Relaxed structures: HfZr2O6

In HfZr2O6, every O atom was replaced by S or Se. Each began in the structure of HfZr2O6, and the atoms and the lattice relaxed within its symmetry.

HfZr2S6 (I4/mmm), unstable to distortion according to a learned potential, relaxed in PBEsol (VASP):
{"group": "I4/mmm", "cell": {"a": 4.365, "c": 18.52}, "sites": [["Hf", "2a", 0, 0, 0], ["S", "4d", 0, 0.5, 0.25], ["S", "8g", 0, 0.5, 0.0824], ["Zr", "4e", 0, 0, 0.3335]]}

HfZr2Se6 (I4/mmm), unstable to distortion according to a learned potential, relaxed in PBEsol (VASP):
{"group": "I4/mmm", "cell": {"a": 4.597, "c": 19.482}, "sites": [["Hf", "2a", 0, 0, 0], ["Se", "4d", 0, 0.5, 0.25], ["Se", "8g", 0, 0.5, 0.0824], ["Zr", "4e", 0, 0, 0.3335]]}
